Computed properties of RbLi2BiBr3Cl3 (P1)

RbLi2BiBr3Cl3 was modelled from RbLi2BiCl6 (R-3) by replacing 50% of the Cl by Br in an ordered pattern.

Our DFT code relaxed the cell in r2SCAN, with our DFT code's soft PAW datasets, plane waves to 500 eV, Gaussian smearing of 0.02 eV. That geometry also served for the hybrid HSE06 (our DFT code). A copy was also relaxed with PBEsol (our DFT code).

Computing times, on virtual CPUs of a shared AMD EPYC server
Method | k-points | One run
r2SCAN (our DFT code) | 5×5×5 | 4 min on 1 CPU
PBEsol (our DFT code) | 5×5×5 | 2.4 min on 1 CPU
r2SCAN+D4 (our DFT code) | 5×5×5 | 1.8 min on 1 CPU
HSE06 (our DFT code) | 3×3×3 | 99 s on 1 CPU
DD-r2SCANH (our DFT code) | 3×3×3 | 1.9 min on 2 CPUs
One run is the wall time to compute the 10-atom cell from scratch, at fixed geometry with those k-points, plus any analysis of its bands, orbitals and charges, which differs between methods. One run of DD-r2SCANH (our DFT code) leaves out the run for its permittivity.

Spin-orbit coupling is left out of the properties listed below, though the crystal holds Bi. The formation energy's elemental references include the Br2 molecule.

The crystal is triclinic (P1). Its primitive cell in POSCAR format:
RbLi2BiBr3Cl3
1.0
-3.4082 5.9015 -0.0023
3.4 5.8968 -0.0215
3.4283 -1.9523 -8.0543
Li Br Cl Rb Bi
2 3 3 1 1
Direct
0.3545 0.8306 0.5213
0.6687 0.1727 0.495
0.5335 0.9035 0.298
0.1519 0.7573 0.712
0.2079 0.559 0.2954
0.4771 0.0868 0.6737
0.8991 0.1964 0.3371
0.7674 0.4378 0.6713
0.933 0.0634 0.9953
0.0069 0.4927 0.5008

Method | Band gap (eV) | Formation energy (eV/atom) | Volume per atom (Å³) | Mean static permittivity
r2SCAN | 4.00 | −1.658 | 32.33 | 9.6
HSE06 | 4.47 | n/a | n/a | n/a
PBEsol | 3.49 | −1.507 | 31.36 | 9.1

In r2SCAN the gap is indirect; the valence edge is mainly Br p and Cl p. The hybrid DD-r2SCANH in our DFT code disagrees on the band gap, giving 5.96 eV. SCAN+rVV10 in the program VASP has no result, as its relaxation didn't settle in 14 steps.

At 0 K, r2SCAN finds no imaginary vibration at the zone centre, though the machine-learned potential PET-OMat-S finds almost no stiffness against one strain.